Crystal record: RbFe11O17 (R3m)

The starting structure is that of KAl11O17 (R3m), with Al replaced by Fe, and K replaced by Rb.

VASP relaxed the atoms and the lattice in PBE+U, with PBE PAW potentials (O, Fe_pv, Rb_sv), a 520 eV cutoff, Gaussian smearing of 0.05 eV, U = 5.3 eV on Fe d and 4×4×4 k-points along the computed cell's own vectors. r2SCAN was run once at that geometry, with no U, from the same starting spins. The spins are collinear and spin–orbit coupling is left out, so no moment has an orbital part. An atom's moment is the part within a sphere round it, so the atoms' moments needn't add up to the cell's. In a test, such moments on V to Ni lay typically 0.2 to 0.4 μB from measured ordered moments. In a test, a search of spin orders like the one below ended with antiparallel spins for three in four known antiferromagnets, and with parallel ones for seven in eight ferromagnets.

Computing times, on virtual CPUs of a shared server
Method | k-points | Work | Runs | Total CPU time
PBE+U (VASP) | 4×4×4 | 1 cell of 29 atoms, relaxed | 7 | 7.7 h
r2SCAN (VASP) | 4×4×4 | 1 cell of 29 atoms, fixed geometry | 1 | 2.1 h
A total includes any relaxation, mostly from another method's geometry, and further runs for band edges, spin states, other properties or references, whose cells and meshes can differ.

The PBE+U formation energy is against the pure elements, each relaxed by the same method but with no U on Fe. It includes the fitted corrections of Wang et al. (2021) that the Materials Project uses: −0.687 eV for each O and −2.256 eV for each Fe. In a test on known compounds, such values lay typically 0.05 eV per atom from measured enthalpies, and over 0.18 in one case of ten. It doesn't show whether the crystal is stable against other compounds.

The crystal is trigonal, R3m (No. 160, hexagonal axes), with a = 6.002 Å, c = 36.556 Å. These and the sites are of the conventional cell, and the computed one has 29 atoms.

Element | Site | Position | Spin moment in PBE+U (μB) | Spin moment in r2SCAN (μB)
O | 3a | 0, 0, 0.2966 | 0.28 | 0.36
O | 3a | 0, 0, 0.0940 | −0.34 | −0.43
O | 9b | 0.5108, 0.0217, 0.3006 | 0.14 | 0.18
O | 9b | 0.1580, 0.3159, 0.0333 | −0.07 | −0.08
O | 9b | 0.5031, 0.0062, 0.0964 | −0.10 | −0.13
O | 9b | 0.1654, 0.3309, 0.2373 | 0.11 | 0.14
O | 3a | 0, 0, 0.4998 | 0.01 | 0.02
O | 3a | 0, 0, 0.7027 | −0.06 | −0.08
O | 3a | 0, 0, 0.9058 | 0.33 | 0.42
Fe | 9b | 0.3283, 0.1641, 0.2634 | 4.29 | 4.09
Fe | 3a | 0, 0, 0 | −4.24 | −4.00
Fe | 3a | 0, 0, 0.4497 | 4.12 | 3.82
Fe | 3a | 0, 0, 0.3502 | 4.20 | 3.94
Fe | 3a | 0, 0, 0.5501 | −4.11 | −3.79
Fe | 3a | 0, 0, 0.6497 | 4.23 | 3.98
Fe | 9b | 0.3358, 0.1679, 0.0695 | −4.25 | −4.04
Rb | 3a | 0, 0, 0.8294 | 0.00 | 0.00

Net spin moment of the 29-atom cell: PBE+U gives 5.00 μB, r2SCAN gives 4.97 μB
Formation energy: PBE+U gives −1.715 eV/atom
Volume: PBE+U gives 13.11 Å³ per atom

In PBE+U the state given has antiparallel spins that don't cancel, and a gap at the computed k-points. Its spins started with sizes of 5 μB on Fe. The crystal was first relaxed from a start with parallel spins, and two other patterns of signs were then tried at that geometry. The lower lay 174 meV per atom of Fe below the first state, so it was relaxed in its turn and is the one given. The first had parallel spins, with a net moment of 55.00 μB for this cell. An order that wasn't tried may lie lower. The relaxation kept the symmetry of the atoms and their starting spins. Any distortions of under 0.02 Å were then averaged out.